SnGeP4O14 (P1)

This crystal was built from SnP2O7 (P-1) by replacing 50% of the Sn by Ge in an ordered pattern.

How was it computed?
Structure relaxed by PBE in our DFT code. Also run on that structure: the hybrid PBEsol0 (our DFT code).

Computing times, on virtual CPUs of a shared Intel Xeon (Granite Rapids) server
Method | k-points | One run
PBE (our DFT code) | 4×3×3 | 4 min on 1 CPU
mBJ (VASP) | 4×3×3 | not given
PBEsol0 (our DFT code) | 2×2×2 | 5.8 min on 1 CPU
One run is the wall time to compute the 20-atom cell from scratch, at fixed geometry with those k-points, plus any analysis of its bands, orbitals and charges, which differs between methods.

The formation energy's elemental references include orthorhombic P.

Where are the atoms?
Triclinic, P1 (No. 1), with a = 5.009 Å, b = 6.794 Å, c = 8.460 Å, α = 67.9°, β = 89.4°, γ = 89.4°
O (0.169, 0.278, 0.499), (0.037, 0.967, 0.795), (0.102, 0.632, 0.244), (0.277, 0.331, 0.185), (0.331, 0.171, 0.968), (0.424, 0.951, 0.282), (0.450, 0.475, 0.674), (0.568, 0.491, 0.339), (0.546, 0.057, 0.714), (0.662, 0.831, 0.020), (0.722, 0.672, 0.813), (0.933, 0.366, 0.763), (0.948, 0.063, 0.187), (0.833, 0.719, 0.515)
P (0.244, 0.117, 0.153), (0.276, 0.435, 0.327), (0.736, 0.551, 0.684), (0.744, 0.896, 0.835)
Ge (0.245, 0.219, 0.736)
Sn (0.754, 0.779, 0.265)

What does the calculation predict?
Band gap (eV): PBE gives 3.91, PBEsol0 gives 6.55
Formation energy (eV/atom): PBE gives −1.982
Volume per atom (Å³): PBE gives 13.33

In PBE the gap is indirect; the valence edge is mainly O p; the conduction edge is mainly Ge s, O p and O s.

What is known of its stability?
At 0 K, the machine-learned potential SevenNet-l3i5 finds no imaginary vibration in a supercell of 80 atoms. Its PBE energy of mixing from SnP2O7 and GeP2O7 in the P-1 structure is +11 meV/atom.